Relaxed structures: Ga2NAs

One point defect at a time was put into Ga2NAs: Ga vacancy (4-fold site); As vacancy; Ga-on-As antisite. The perfect cell has 36 atoms. Its lattice was held, and the atoms relaxed.

A neutral Ga vacancy (4-fold site) in Ga2NAs (P3m1), 36-atom cell, relaxed in PBEsol (Quantum ESPRESSO):
{"group": "R3m", "cell": {"a": 10.716, "c": 18.084}, "sites": [["As", "9b", 0.1742, 0.0871, 0.4026], ["As", "9b", 0.2209, 0.4417, 0.3994], ["As", "9b", 0.2211, 0.4423, 0.7328], ["Ga", "3a", 0, 0, 0.1269], ["Ga", "3a", 0, 0, 0.7954], ["Ga", "9b", 0.21, 0.105, 0.5954], ["Ga", "9b", 0.2211, 0.4423, 0.5959], ["Ga", "9b", 0.2221, 0.1111, 0.2664], ["Ga", "18c", 0.0106, 0.3403, 0.1276], ["N", "3a", 0, 0, 0.2335], ["N", "3a", 0, 0, 0.5748], ["N", "3a", 0, 0, 0.9027], ["N", "18c", 0.0007, 0.3316, 0.5688]]}

A neutral As vacancy in Ga2NAs (P3m1), 36-atom cell, relaxed in PBEsol (Quantum ESPRESSO):
{"group": "R3m", "cell": {"a": 10.716, "c": 18.084}, "sites": [["As", "3a", 0, 0, 0.625], ["As", "3a", 0, 0, 0.9553], ["As", "18c", 0.0044, 0.3236, 0.288], ["Ga", "3a", 0, 0, 0.1776], ["Ga", "3a", 0, 0, 0.4908], ["Ga", "3a", 0, 0, 0.8175], ["Ga", "9b", 0.0878, 0.1756, 0.3494], ["Ga", "9b", 0.106, 0.553, 0.3503], ["Ga", "9b", 0.109, 0.5545, 0.6835], ["Ga", "18c", 0.0083, 0.3404, 0.1508], ["N", "9b", 0.0848, 0.5424, 0.7881], ["N", "9b", 0.1088, 0.2176, 0.4581], ["N", "9b", 0.1101, 0.555, 0.4577]]}

A neutral Ga-on-As antisite in Ga2NAs (P3m1), 36-atom cell, relaxed in PBEsol (Quantum ESPRESSO):
{"group": "R3m", "cell": {"a": 10.716, "c": 18.084}, "sites": [["As", "3a", 0, 0, 0.6257], ["As", "3a", 0, 0, 0.9538], ["As", "18c", 0.0035, 0.3281, 0.2889], ["Ga", "3a", 0, 0, 0.1486], ["Ga", "3a", 0, 0, 0.2787], ["Ga", "3a", 0, 0, 0.4909], ["Ga", "3a", 0, 0, 0.8183], ["Ga", "9b", 0.1052, 0.2105, 0.3565], ["Ga", "9b", 0.1088, 0.5544, 0.3503], ["Ga", "9b", 0.1098, 0.5549, 0.6799], ["Ga", "18c", 0.0011, 0.3312, 0.1526], ["N", "9b", 0.1074, 0.5537, 0.7874], ["N", "9b", 0.1087, 0.5543, 0.4581], ["N", "9b", 0.1102, 0.5551, 0.1295]]}
